Relaxed structures: SnGe2SiO8

In SnGe2SiO8, every Si atom was replaced by C, Ti, Hf or W. Each began in the structure of SnGe2SiO8, and the atoms and the lattice relaxed within its symmetry.

SnGe2CO8 (Cmm2), held on the lattice of SnGe2SiO8, relaxed in PBEsol (VASP):
{"group": "Cmm2", "cell": {"a": 6.241, "b": 6.355, "c": 5.858}, "sites": [["C", "2a", 0, 0, 0.6138], ["Ge", "2a", 0, 0, 0.0345], ["Ge", "2b", 0, 0.5, 0.7282], ["O", "4d", 0.2005, 0.5, 0.9629], ["O", "4d", 0.2107, 0.5, 0.5122], ["O", "4e", 0, 0.1723, 0.7242], ["O", "4e", 0, 0.1933, 0.2417], ["Sn", "2b", 0, 0.5, 0.2417]]}
